Relaxed structures: Hf2SnSe4Te2

In Hf2SnSe4Te2, one Hf atom in 8 (next to 6 Se) was replaced by La, Ta or Bi. All runs used one cell of 36 atoms, in which the atoms and the lattice relaxed.

Hf2SnSe4Te2 (P3m1), relaxed in r2SCAN+D3(BJ):
{"group": "P3m1", "cell": {"a": 3.851, "c": 19.35}, "sites": [["Hf", "1a", 0, 0, 0.6578], ["Hf", "1a", 0, 0, 0.9983], ["Se", "1b", "1/3", "2/3", 0.5821], ["Se", "1b", "1/3", "2/3", 0.92], ["Se", "1c", "2/3", "1/3", 0.0766], ["Se", "1c", "2/3", "1/3", 0.4233], ["Sn", "1a", 0, 0, 0.3421], ["Te", "1b", "1/3", "2/3", 0.247], ["Te", "1c", "2/3", "1/3", 0.7528]]}

Hf2SnSe4Te2 (P3m1), relaxed in HSE06+D3(BJ):
{"group": "P3m1", "cell": {"a": 3.801, "c": 18.523}, "sites": [["Hf", "1a", 0, 0, 0.0013], ["Hf", "1a", 0, 0, 0.3419], ["Se", "1b", "1/3", "2/3", 0.0838], ["Se", "1b", "1/3", "2/3", 0.4221], ["Se", "1c", "2/3", "1/3", 0.5744], ["Se", "1c", "2/3", "1/3", 0.9185], ["Sn", "1a", 0, 0, 0.6587], ["Te", "1b", "1/3", "2/3", 0.7565], ["Te", "1c", "2/3", "1/3", 0.2427]]}

La substituting for Hf (next to 6 Se) in Hf2SnSe4Te2 (P3m1), 1 in 8, relaxed in r2SCAN+D3(BJ):
{"group": "P3m1", "cell": {"a": 7.811, "c": 19.002}, "sites": [["Hf", "1a", 0, 0, 0.3412], ["Hf", "3d", 0, 0.5, 0.0006], ["Hf", "3d", 0.0001, 0.5001, 0.3415], ["La", "1a", 0, 0, 0.0006], ["Se", "1b", "1/3", "2/3", 0.5782], ["Se", "1b", "1/3", "2/3", 0.9202], ["Se", "1c", "2/3", "1/3", 0.0804], ["Se", "1c", "2/3", "1/3", 0.4174], ["Se", "3d", 0.1665, 0.3329, 0.4173], ["Se", "3d", 0.1813, 0.3626, 0.0825], ["Se", "3d", 0.3331, 0.1666, 0.5778], ["Se", "3d", 0.3623, 0.1812, 0.9179], ["Sn", "1a", 0, 0, 0.66], ["Sn", "3d", 0.5002, 0.0004, 0.6601], ["Te", "1b", "1/3", "2/3", 0.2462], ["Te", "1c", "2/3", "1/3", 0.7566], ["Te", "3d", 0.1666, 0.3333, 0.7563], ["Te", "3d", 0.3337, 0.1668, 0.2457]]}

La substituting for Hf (next to 6 Se) in Hf2SnSe4Te2 (P3m1), 1 in 8, relaxed in rVV10:
{"group": "P3m1", "cell": {"a": 7.924, "c": 19.002}, "sites": [["Hf", "1a", 0, 0, 0.3412], ["Hf", "3d", 0, 0.5, 0.0018], ["Hf", "3d", 0, 0.5, 0.3416], ["La", "1a", 0, 0, 0.0012], ["Se", "1b", "1/3", "2/3", 0.5741], ["Se", "1b", "1/3", "2/3", 0.92], ["Se", "1c", "2/3", "1/3", 0.0829], ["Se", "1c", "2/3", "1/3", 0.4188], ["Se", "3d", 0.1664, 0.3328, 0.4186], ["Se", "3d", 0.1808, 0.3615, 0.0847], ["Se", "3d", 0.3329, 0.1665, 0.5737], ["Se", "3d", 0.3624, 0.1812, 0.9176], ["Sn", "1a", 0, 0, 0.6584], ["Sn", "3d", 0.5002, 0.0004, 0.6583], ["Te", "1b", "1/3", "2/3", 0.2451], ["Te", "1c", "2/3", "1/3", 0.7592], ["Te", "3d", 0.1667, 0.3335, 0.759], ["Te", "3d", 0.3337, 0.1669, 0.2444]]}

La substituting for Hf (next to 6 Se) in Hf2SnSe4Te2 (P3m1), 1 in 8, relaxed in HSE06+D3(BJ):
{"group": "P3m1", "cell": {"a": 7.691, "c": 18.281}, "sites": [["Hf", "1a", 0, 0, 0.3408], ["Hf", "3d", 0, 0.5, 0.3413], ["Hf", "3d", 0.5, 0, 0.0009], ["La", "1a", 0, 0, 0.001], ["Se", "1b", "1/3", "2/3", 0.575], ["Se", "1b", "1/3", "2/3", 0.9165], ["Se", "1c", "2/3", "1/3", 0.0845], ["Se", "1c", "2/3", "1/3", 0.4218], ["Se", "3d", 0.1663, 0.3327, 0.4216], ["Se", "3d", 0.1809, 0.3618, 0.0869], ["Se", "3d", 0.3327, 0.1663, 0.5748], ["Se", "3d", 0.3614, 0.1807, 0.9139], ["Sn", "1a", 0, 0, 0.6599], ["Sn", "3d", 0.5001, 0.0003, 0.6596], ["Te", "1b", "1/3", "2/3", 0.2422], ["Te", "1c", "2/3", "1/3", 0.7594], ["Te", "3d", 0.1669, 0.3338, 0.7594], ["Te", "3d", 0.3338, 0.1669, 0.2414]]}

Ta substituting for Hf (next to 6 Se) in Hf2SnSe4Te2 (P3m1), 1 in 8, relaxed in r2SCAN+D3(BJ):
{"group": "P3m1", "cell": {"a": 7.657, "c": 19.344}, "sites": [["Hf", "1a", 0, 0, 0.3419], ["Hf", "3d", 0.0001, 0.5, 0.0017], ["Hf", "3d", 0.5, 0, 0.3416], ["Se", "1b", "1/3", "2/3", 0.5768], ["Se", "1b", "1/3", "2/3", 0.9228], ["Se", "1c", "2/3", "1/3", 0.0803], ["Se", "1c", "2/3", "1/3", 0.4179], ["Se", "3d", 0.1626, 0.3253, 0.0799], ["Se", "3d", 0.1668, 0.3336, 0.418], ["Se", "3d", 0.3254, 0.1627, 0.9233], ["Se", "3d", 0.3335, 0.1667, 0.5768], ["Sn", "1a", 0, 0, 0.6583], ["Sn", "3d", 0.5, 0, 0.6583], ["Ta", "1a", 0, 0, 0.0015], ["Te", "1b", "1/3", "2/3", 0.2461], ["Te", "1c", "2/3", "1/3", 0.7543], ["Te", "3d", 0.1667, 0.3333, 0.7541], ["Te", "3d", 0.3331, 0.1665, 0.2463]]}

Ta substituting for Hf (next to 6 Se) in Hf2SnSe4Te2 (P3m1), 1 in 8, relaxed in rVV10:
{"group": "P3m1", "cell": {"a": 7.753, "c": 19.407}, "sites": [["Hf", "1a", 0, 0, 0.3415], ["Hf", "3d", 0.0001, 0.5001, 0.003], ["Hf", "3d", 0.5, 0, 0.3412], ["Se", "1b", "1/3", "2/3", 0.5728], ["Se", "1b", "1/3", "2/3", 0.9229], ["Se", "1c", "2/3", "1/3", 0.0829], ["Se", "1c", "2/3", "1/3", 0.4186], ["Se", "3d", 0.1628, 0.3255, 0.0826], ["Se", "3d", 0.1668, 0.3336, 0.4187], ["Se", "3d", 0.3255, 0.1628, 0.9233], ["Se", "3d", 0.3334, 0.1667, 0.5728], ["Sn", "1a", 0, 0, 0.6565], ["Sn", "3d", 0.5, 0, 0.6564], ["Ta", "1a", 0, 0, 0.0028], ["Te", "1b", "1/3", "2/3", 0.2443], ["Te", "1c", "2/3", "1/3", 0.7577], ["Te", "3d", 0.1667, 0.3334, 0.7573], ["Te", "3d", 0.333, 0.1665, 0.2446]]}

Ta substituting for Hf (next to 6 Se) in Hf2SnSe4Te2 (P3m1), 1 in 8, relaxed in HSE06+D3(BJ):
{"group": "P3m1", "cell": {"a": 7.543, "c": 18.512}, "sites": [["Hf", "1a", 0, 0, 0.3413], ["Hf", "3d", 0, 0.5, 0.3409], ["Hf", "3d", 0.0002, 0.5001, 0.0013], ["Se", "1b", "1/3", "2/3", 0.5747], ["Se", "1b", "1/3", "2/3", 0.9179], ["Se", "1c", "2/3", "1/3", 0.0844], ["Se", "1c", "2/3", "1/3", 0.4219], ["Se", "3d", 0.1623, 0.3245, 0.0839], ["Se", "3d", 0.1669, 0.3338, 0.4221], ["Se", "3d", 0.3248, 0.1624, 0.9185], ["Se", "3d", 0.3339, 0.167, 0.5745], ["Sn", "1a", 0, 0, 0.659], ["Sn", "3d", 0.5001, 0.0002, 0.6595], ["Ta", "1a", 0, 0, 0.001], ["Te", "1b", "1/3", "2/3", 0.2407], ["Te", "1c", "2/3", "1/3", 0.7587], ["Te", "3d", 0.1665, 0.3329, 0.7581], ["Te", "3d", 0.3328, 0.1664, 0.2412]]}

Bi substituting for Hf (next to 6 Se) in Hf2SnSe4Te2 (P3m1), 1 in 8, relaxed in r2SCAN+D3(BJ):
{"group": "P3m1", "cell": {"a": 7.771, "c": 19.072}, "sites": [["Bi", "1a", 0, 0, 0.0008], ["Hf", "1a", 0, 0, 0.3411], ["Hf", "3d", 0.5, 0.0001, 0.3412], ["Hf", "3d", 0.5001, 0.0001, 0.0007], ["Se", "1b", "1/3", "2/3", 0.578], ["Se", "1b", "1/3", "2/3", 0.9205], ["Se", "1c", "2/3", "1/3", 0.0803], ["Se", "1c", "2/3", "1/3", 0.4175], ["Se", "3d", 0.1666, 0.3331, 0.4174], ["Se", "3d", 0.1775, 0.3549, 0.0819], ["Se", "3d", 0.3331, 0.1665, 0.5779], ["Se", "3d", 0.3547, 0.1774, 0.9188], ["Sn", "1a", 0, 0, 0.66], ["Sn", "3d", 0.5, 0, 0.66], ["Te", "1b", "1/3", "2/3", 0.2458], ["Te", "1c", "2/3", "1/3", 0.7565], ["Te", "3d", 0.1666, 0.3332, 0.7566], ["Te", "3d", 0.3335, 0.1667, 0.2454]]}

Bi substituting for Hf (next to 6 Se) in Hf2SnSe4Te2 (P3m1), 1 in 8, relaxed in rVV10:
{"group": "P3m1", "cell": {"a": 7.894, "c": 19.019}, "sites": [["Bi", "1a", 0, 0, 0.002], ["Hf", "1a", 0, 0, 0.3408], ["Hf", "3d", 0.5001, 0.0001, 0.3411], ["Hf", "3d", 0.5002, 0.0004, 0.0017], ["Se", "1b", "1/3", "2/3", 0.5739], ["Se", "1b", "1/3", "2/3", 0.9201], ["Se", "1c", "2/3", "1/3", 0.0829], ["Se", "1c", "2/3", "1/3", 0.4187], ["Se", "3d", 0.1665, 0.333, 0.4185], ["Se", "3d", 0.1785, 0.3569, 0.0845], ["Se", "3d", 0.3328, 0.1664, 0.5738], ["Se", "3d", 0.3568, 0.1784, 0.9181], ["Sn", "1a", 0, 0, 0.6587], ["Sn", "3d", 0.5, 0.0001, 0.6584], ["Te", "1b", "1/3", "2/3", 0.2444], ["Te", "1c", "2/3", "1/3", 0.7596], ["Te", "3d", 0.1669, 0.3338, 0.7598], ["Te", "3d", 0.3335, 0.1668, 0.2437]]}

Bi substituting for Hf (next to 6 Se) in Hf2SnSe4Te2 (P3m1), 1 in 8, relaxed in HSE06+D3(BJ):
{"group": "P3m1", "cell": {"a": 7.656, "c": 18.313}, "sites": [["Bi", "1a", 0, 0, 0.0016], ["Hf", "1a", 0, 0, 0.3405], ["Hf", "3d", 0.5001, 0.0001, 0.3408], ["Hf", "3d", 0.5002, 0.0004, 0.0007], ["Se", "1b", "1/3", "2/3", 0.5749], ["Se", "1b", "1/3", "2/3", 0.9166], ["Se", "1c", "2/3", "1/3", 0.0846], ["Se", "1c", "2/3", "1/3", 0.4218], ["Se", "3d", 0.1665, 0.333, 0.4215], ["Se", "3d", 0.1775, 0.3549, 0.0862], ["Se", "3d", 0.3327, 0.1664, 0.5749], ["Se", "3d", 0.3542, 0.1771, 0.9148], ["Sn", "1a", 0, 0, 0.6601], ["Sn", "3d", 0.5, 0.0001, 0.6598], ["Te", "1b", "1/3", "2/3", 0.2413], ["Te", "1c", "2/3", "1/3", 0.76], ["Te", "3d", 0.1668, 0.3336, 0.7601], ["Te", "3d", 0.3335, 0.1667, 0.2408]]}
